Relaxed structures: HgMoF6

The crystal structure of HgMoF6 was changed from R-3 to Fm-3m, C2/m or P-31c. The composition was held, and the atoms and the lattice relaxed within each structure's symmetry.

HgMoF6 (R-3m), relaxed in rev-vdW-DF2 (VASP) (doubtful):
{"group": "R-3m", "cell": {"a": 5.62, "c": 15.985}, "sites": [["F", "18h", 0.0224, 0.5112, 0.0991], ["Hg", "3a", 0, 0, 0], ["Mo", "3b", 0, 0, 0.5]]}

HgMoF6 (R-3m), relaxed in vdW-DF2 (VASP):
{"group": "R-3m", "cell": {"a": 5.639, "c": 16.367}, "sites": [["F", "18h", 0.0185, 0.5093, 0.0994], ["Hg", "3a", 0, 0, 0], ["Mo", "3b", 0, 0, 0.5]]}

HgMoF6 (Fm-3m), unstable to distortion according to a learned potential, relaxed in rev-vdW-DF2 (VASP) (doubtful):
{"group": "Fm-3m", "cell": {"a": 10.393}, "sites": [["F", "24e", 0, 0, 0.322], ["Hg", "4a", 0, 0, 0], ["Mo", "4b", 0, 0, 0.5]]}

HgMoF6 (Fm-3m), unstable to distortion according to a learned potential, relaxed in vdW-DF2 (VASP):
{"group": "Fm-3m", "cell": {"a": 10.28}, "sites": [["F", "24e", 0, 0, 0.3167], ["Hg", "4a", 0, 0, 0], ["Mo", "4b", 0, 0, 0.5]]}

HgMoF6 (P63/mmc), relaxed in rev-vdW-DF2 (VASP) (doubtful):
{"group": "P6_3/mmc", "cell": {"a": 5.606, "c": 10.798}, "sites": [["F", "12k", 0.1556, 0.3113, 0.6002], ["Hg", "2c", "1/3", "2/3", 0.25], ["Mo", "2a", 0, 0, 0]]}

HgMoF6 (P63/mmc), relaxed in vdW-DF2 (VASP):
{"group": "P6_3/mmc", "cell": {"a": 5.612, "c": 11.106}, "sites": [["F", "12k", 0.1579, 0.3158, 0.5993], ["Hg", "2c", "1/3", "2/3", 0.25], ["Mo", "2a", 0, 0, 0]]}
